Monoclinic MgScCuTe3 from first principles

MgScCuTe3 was modelled from SrScCuTe3 (P21/m) by replacing Sr by Mg.

Structure relaxed by r2SCAN in our DFT code. Also run on that structure: the hybrid HSE06 (VASP) and the hybrid HISS+SOC (our DFT code). Relaxed separately: PBEsol (our DFT code).

Computing times, on virtual CPUs of a shared AMD EPYC server
Method | k-points | One run
r2SCAN (our DFT code) | 3×6×3 | 69 s on 1 CPU
PBEsol (our DFT code) | 3×6×3 | 38 s on 1 CPU
r2SCAN+rVV10 (our DFT code) | 3×6×3 | 39 s on 1 CPU
HISS+SOC (our DFT code) | 2×3×2 | 4.3 min on 4 CPUs
HSE06 (VASP) | 2×4×2 | not given
One run is the wall time to compute the 12-atom cell from scratch, at fixed geometry with those k-points, plus any analysis of its bands, orbitals and charges, which differs between methods. Semilocal runs correct the energies, forces and stresses of HSE06 (VASP) for a coarse k-mesh, and a single run's time leaves them out.

A machine-learned potential finds that this structure, once disturbed, distorts and gains at least 49 meV per atom. HISS is a doubly range-separated hybrid on PBE, with exact exchange only at middle range. The HSE06 k-mesh is coarse, which can put its gap about 0.05 eV off.

The crystal is monoclinic (P21/m). Its primitive cell in POSCAR format:
MgScCuTe3
1.0
8.0275 0 0.1158
0 4.0373 0
-2.1201 0 9.4674
Sc Cu Mg Te
2 2 2 6
Direct
0.6752 0.75 0.1741
0.3248 0.25 0.8259
0.0733 0.75 0.574
0.9267 0.25 0.426
0.197 0.75 0.2862
0.803 0.25 0.7138
0.0715 0.75 0.8437
0.9285 0.25 0.1563
0.595 0.75 0.8543
0.405 0.25 0.1457
0.7326 0.75 0.4799
0.2674 0.25 0.5201

Sc has 6 Te at 2.90 to 3.04 Å.

Band gap (eV): r2SCAN gives 0.55, HSE06 gives 1.06, PBEsol gives 0.25, HISS+SOC gives 1.17
Formation energy (eV/atom): r2SCAN gives −0.886, PBEsol gives −0.751
Volume per atom (Å³): r2SCAN gives 25.65, PBEsol gives 24.51
Harmonic-mean electron mass (m_e): r2SCAN gives 0.466
Highest TO phonon at Γ (cm⁻¹): PBEsol gives 238

In r2SCAN the valence edge is mainly Te p; the conduction edge is mainly Sc d.

At 0 K, PBEsol finds it unstable against strain.